Sc3Au (Pm-3n)

This crystal was modelled from Ti3Au (Pm-3n) by replacing Ti by Sc.

How was it computed?
Our DFT code relaxed the cell in r2SCAN, with our DFT code's soft PAW datasets, plane waves to 500 eV, Gaussian smearing of 0.1 eV. That geometry also served for the hybrid HSE06 (our DFT code) and PBEsol+SOC (GPAW). A copy was also relaxed with PBEsol (our DFT code).

Computing times, on virtual CPUs of a shared AMD EPYC server
Method | k-points | One run
r2SCAN (our DFT code) | 8×8×8 | 36 s on 1 CPU
PBEsol (our DFT code) | 8×8×8 | 28 s on 1 CPU
PBEsol+SOC (GPAW) | 8×8×8 | not given
OFR2 (VASP) | 8×8×8 | not given
r2SCAN+SOC (our DFT code) | 8×8×8 | 98 s on 2 CPUs
HSE06 (our DFT code) | 7×7×7 | 42 s on 8 CPUs
One run is the wall time to compute the 8-atom cell from scratch, at fixed geometry with those k-points, plus any analysis of its bands, orbitals and charges, which differs between methods.

A machine-learned potential finds that this structure, once disturbed, distorts and gains at least 18 meV per atom. HSE06 tends to make a metal's bands too wide and its moments too large, so a GGA is often nearer to measurement. The density of states is a broadened average over interpolated bands, and can be 20% or more from the value at the Fermi level itself.

Where are the atoms?
data_Sc3Au
_symmetry_space_group_name_H-M 'Pm-3n'
_symmetry_Int_Tables_number 223
_cell_length_a 5.504
_cell_length_b 5.504
_cell_length_c 5.504
_cell_angle_alpha 90
_cell_angle_beta 90
_cell_angle_gamma 90
loop_
_atom_site_label
_atom_site_fract_x
_atom_site_fract_y
_atom_site_fract_z
Sc1 0 0.5 0.25
Au1 0 0 0

What is known of its stability?
At 0 K, PBEsol finds it unstable, with imaginary vibration at the zone centre (down to 106i cm⁻¹).

What does the calculation predict?
Property | Method and value
Formation energy (eV/atom) | r2SCAN gives −0.391, PBEsol gives −0.362
Volume per atom (Å³) | r2SCAN gives 20.85, PBEsol gives 20.20
Bulk modulus (GPa) | PBEsol gives 81
Density of states at E_F (states/eV per atom) | r2SCAN gives 1.02, HSE06 gives 0.64, PBEsol gives 1.54, PBEsol+SOC gives 1.56
Shear modulus (GPa) | PBEsol gives 20
Debye temperature from elasticity (K) | PBEsol gives 213
Highest phonon at Γ (cm⁻¹) | PBEsol gives 273

It has no band gap in r2SCAN, and the states at the Fermi level are mainly Sc d. It has none in HSE06 either.